Relaxed structures: TiVMo2O6

A uniaxial stress strained TiVMo2O6 along [0001]. Positive strain is tensile. The atoms and the rest of the lattice relaxed, so that the only stress is the imposed one.

TiVMo2O6 (R3), spin-polarized, relaxed in PBEsol (VASP) (doubtful):
{"group": "R3", "cell": {"a": 4.795, "c": 15.36}, "sites": [["Mo", "3a", 0, 0, 0.3124], ["Mo", "3a", 0, 0, 0.8127], ["O", "9b", 0.0024, 0.6688, 0.5659], ["O", "9b", 0.0078, 0.3391, 0.067], ["Ti", "3a", 0, 0, 0.9892], ["V", "3a", 0, 0, 0.4876]]}

TiVMo2O6 (R3), -2% uniaxial strain along [0001], spin-polarized, relaxed in PBEsol (VASP) (doubtful):
{"group": "R3", "cell": {"a": 4.842, "c": 15.052}, "sites": [["Mo", "3a", 0, 0, 0.312], ["Mo", "3a", 0, 0, 0.8124], ["O", "9b", 0.0007, 0.6648, 0.2326], ["O", "9b", 0.007, 0.3379, 0.067], ["Ti", "3a", 0, 0, 0.9898], ["V", "3a", 0, 0, 0.488]]}

TiVMo2O6 (R3), -1% uniaxial strain along [0001], spin-polarized, relaxed in PBEsol (VASP) (doubtful):
{"group": "R3", "cell": {"a": 4.818, "c": 15.206}, "sites": [["Mo", "3a", 0, 0, 0.3122], ["Mo", "3a", 0, 0, 0.8126], ["O", "9b", 0.0001, 0.6645, 0.2326], ["O", "9b", 0.0074, 0.3384, 0.067], ["Ti", "3a", 0, 0, 0.9895], ["V", "3a", 0, 0, 0.4878]]}

TiVMo2O6 (R3), +1% uniaxial strain along [0001], spin-polarized, relaxed in r2SCAN (VASP):
{"group": "R3", "cell": {"a": 4.876, "c": 15.299}, "sites": [["Mo", "3a", 0, 0, 0.1883], ["Mo", "3a", 0, 0, 0.6893], ["O", "9b", 0.0017, 0.6604, 0.766], ["O", "9b", 0.0124, 0.3344, 0.6008], ["Ti", "3a", 0, 0, 0.0097], ["V", "3a", 0, 0, 0.5114]]}

TiVMo2O6 (R3), +1% uniaxial strain along [0001], spin-polarized, relaxed in PBEsol (VASP) (doubtful):
{"group": "R3", "cell": {"a": 4.772, "c": 15.513}, "sites": [["Mo", "3a", 0, 0, 0.3126], ["Mo", "3a", 0, 0, 0.8129], ["O", "9b", 0.0027, 0.6686, 0.5659], ["O", "9b", 0.0082, 0.3397, 0.0671], ["Ti", "3a", 0, 0, 0.9889], ["V", "3a", 0, 0, 0.4874]]}

TiVMo2O6 (R3), +2% uniaxial strain along [0001], spin-polarized, relaxed in r2SCAN (VASP):
{"group": "R3", "cell": {"a": 4.855, "c": 15.45}, "sites": [["Mo", "3a", 0, 0, 0.3108], ["Mo", "3a", 0, 0, 0.8118], ["O", "9b", 0.0001, 0.3451, 0.7324], ["O", "9b", 0.0083, 0.6725, 0.5674], ["Ti", "3a", 0, 0, 0.9903], ["V", "3a", 0, 0, 0.4886]]}

TiVMo2O6 (R3), +2% uniaxial strain along [0001], spin-polarized, relaxed in PBEsol (VASP) (doubtful):
{"group": "R3", "cell": {"a": 4.751, "c": 15.667}, "sites": [["Mo", "3a", 0, 0, 0.3128], ["Mo", "3a", 0, 0, 0.813], ["O", "9b", 0.003, 0.6684, 0.5659], ["O", "9b", 0.0086, 0.3403, 0.0671], ["Ti", "3a", 0, 0, 0.9886], ["V", "3a", 0, 0, 0.4873]]}

TiVMo2O6 (R3), +2% uniaxial strain along [0001], other dimensions held, spin-polarized, relaxed in r2SCAN (VASP) (doubtful):
{"group": "R3", "cell": {"a": 4.899, "c": 15.45}, "sites": [["Mo", "3a", 0, 0, 0.1886], ["Mo", "3a", 0, 0, 0.6892], ["O", "9b", 0.0049, 0.6815, 0.0991], ["O", "9b", 0.0051, 0.3443, 0.268], ["Ti", "3a", 0, 0, 0.0083], ["V", "3a", 0, 0, 0.5118]]}

TiVMo2O6 (R3), +2% uniaxial strain along [0001], other dimensions held, spin-polarized, relaxed in PBEsol (VASP) (doubtful):
{"group": "R3", "cell": {"a": 4.795, "c": 15.667}, "sites": [["Mo", "3a", 0, 0, 0.3125], ["Mo", "3a", 0, 0, 0.8129], ["O", "9b", 0.0043, 0.6679, 0.566], ["O", "9b", 0.0092, 0.3415, 0.0669], ["Ti", "3a", 0, 0, 0.9891], ["V", "3a", 0, 0, 0.4875]]}
